MoRu4Cu (I422)

MoRu4Cu was derived from MoCo4Cu (I422; itself made from Al2Cu by substitution) by replacing Co by Ru.

How was it computed?
The geometry is from r2SCAN (VASP, 500 eV cutoff) under symmetry constraints. Single-point runs followed with the hybrid HSE06 (our DFT code). Values from the machine-learned potential PET-OMat-S follow a separate relaxation.

Computing times, on virtual CPUs of a shared AMD EPYC server
Method | k-points | One run
r2SCAN (VASP) | 10×10×10 | not given
r2SCAN (our DFT code) | 10×10×10 | 70 s on 1 CPU
HSE06 (our DFT code) | 8×8×8 | 53 s on 6 CPUs
PET-OMat-S | n/a | under 1 s on 1 CPU
PBEsol+DMFT (w2dynamics) | 12×12×12 | not given
One run is the wall time to compute the 6-atom cell from scratch, at fixed geometry with those k-points, plus any analysis of its bands, orbitals and charges, which differs between methods. DMFT's k-points and times are for primitive cells, which can have fewer atoms, and one run covers its bands and all the iterations of its loop.

A machine-learned potential finds that this structure, once disturbed, distorts and gains at least 336 meV per atom. Optical values are for the mean permittivity over polarisations, from direct transitions, broadened by 0.1 eV or more, and lack excitons, local fields and phonons. They have a k-mesh of their own (16×16×16), which can leave them a few per cent off. Free electrons have Gaussian fillings of 0.2 eV here, and an assumed damping of 0.1 eV. In tests on known metals, the reflectance of orange or red light was typically 5 points off, but up to 30 in coloured ones such as copper and gold. In tests on known crystals, the index and extinction at 193 nm were typically 0.1 off, and at times 0.6. HSE06 tends to make a metal's bands too wide and its moments too large, so a GGA is often nearer to measurement. The density of states is a broadened average over interpolated bands, and can be 20% or more from the value at the Fermi level itself.

What does the calculation predict?
Property | Method and value
Formation energy (eV/atom) | r2SCAN gives 0.420, PET-OMat-S gives 0.447
Volume per atom (Å³) | r2SCAN gives 14.21, PET-OMat-S gives 14.45
Reflectance at 589 nm (%) | r2SCAN gives 65.1
Refractive index at 589 nm | r2SCAN gives 4.55
Extinction coefficient at 193 nm | r2SCAN gives 2.63
Density of states at E_F (states/eV per atom) | r2SCAN gives 1.23, HSE06 gives 0.91

It has no band gap in r2SCAN, and the states at the Fermi level are mainly Ru d. It has none in HSE06 either. Dynamical mean-field theory (PBEsol+DMFT in w2dynamics; U = 9.4 eV and J = 0.98 eV on Cu d; U = 3.2 eV and J = 0.53 eV on Mo d; U = 4.7 eV and J = 0.62 eV on Ru d) describes the paramagnet at 600 K. Such results depend on U and J. The paramagnet is a Fermi liquid. It has a mass enhancement of 1.3 and no large unscreened d moment.

What is known of its stability?
At 0 K, PET-OMat-S finds it unstable against strain. In r2SCAN it is unstable against its elements.

Where are the atoms?
The crystal is tetragonal (I422). Its primitive cell in fractional coordinates:
a, b, c = 4.841, 4.841, 4.841 Å; α, β, γ = 104.72°, 104.72°, 119.47°
Ru 0.6051 0.3949 0.5
Ru 0.3949 0.8949 0.7898
Ru 0.1051 0.6051 0.2102
Ru 0.8949 0.1051 0.5
Cu 0 0 0
Mo 0.5 0.5 0